Computed properties of LiHgSI (R3m)

The starting structure is a calculated one from the Alexandria database (agm005208887).

Structure relaxed by HSE06 in the program VASP. Relaxed separately: r2SCAN (VASP) and the machine-learned potential SevenNet-0.

Computing times, on virtual CPUs of a shared Intel Xeon server
Method | k-points | One run
HSE06 (VASP) | 5×5×5 | 4.8 min on 8 CPUs
r2SCAN (VASP) | 8×8×8 | 2.6 min on 1 CPU
rSCAN (VASP) | 8×8×8 | 4.4 min on 1 CPU
LMBJ (VASP) | 8×8×8 | 2.3 min on 1 CPU
M06-HF (VASP) | 4×4×4 | 11 min on 2 CPUs
SevenNet-0 | n/a | under 1 s on 1 CPU
One run is the wall time to compute the 4-atom cell from scratch, at fixed geometry with those k-points, plus any analysis of its bands, orbitals and charges, which differs between methods. Semilocal runs correct the energies, forces and stresses of HSE06 (VASP) for a coarse k-mesh, and a single run's time leaves them out.

Spin-orbit coupling is left out of the properties listed below, though the crystal holds Hg and I. The formation energy's elemental references include the I2 molecule and the S8 molecule.

The crystal is trigonal (R3m). Its primitive cell in extended XYZ format, in Å:
4
Lattice="2.1404 3.7073 0 -2.1404 3.7073 0 0 -2.4715 7.1589" pbc="T T T"
Li 0 4.943 7.146
S 0 4.943 4.741
I 0 2.472 1.109
Hg 0 2.472 4.162

Li has 3 I at 2.71 and 1 S at 2.40 Å; Hg has 1 I at 3.05 and 3 S at 2.54 Å.

At 0 K, PBEsol in the program Quantum ESPRESSO finds no imaginary vibration at the zone centre.

Band gap (eV): HSE06 gives 1.23, r2SCAN gives 0.60
Formation energy (eV/atom): HSE06 gives −0.798, r2SCAN gives −0.838, SevenNet-0 gives −0.726
Volume per atom (Å³): HSE06 gives 28.40, r2SCAN gives 28.42, SevenNet-0 gives 29.48
Bulk modulus (GPa): SevenNet-0 gives 28
Harmonic-mean electron mass (m_e): r2SCAN gives 0.085
Harmonic-mean hole mass (m_e): r2SCAN gives 0.18

In HSE06 the gap is direct; the valence edge is mainly S p and Hg d; the conduction edge is mainly Hg s and S s. M06-HF typically makes a semiconductor's gap 4.5 eV too wide. The hybrid M06-HF in the program VASP disagrees on the band gap, giving 5.93 eV. All-electron PBEsol in the program FLEUR disagrees on the band gap, giving 0.28 eV.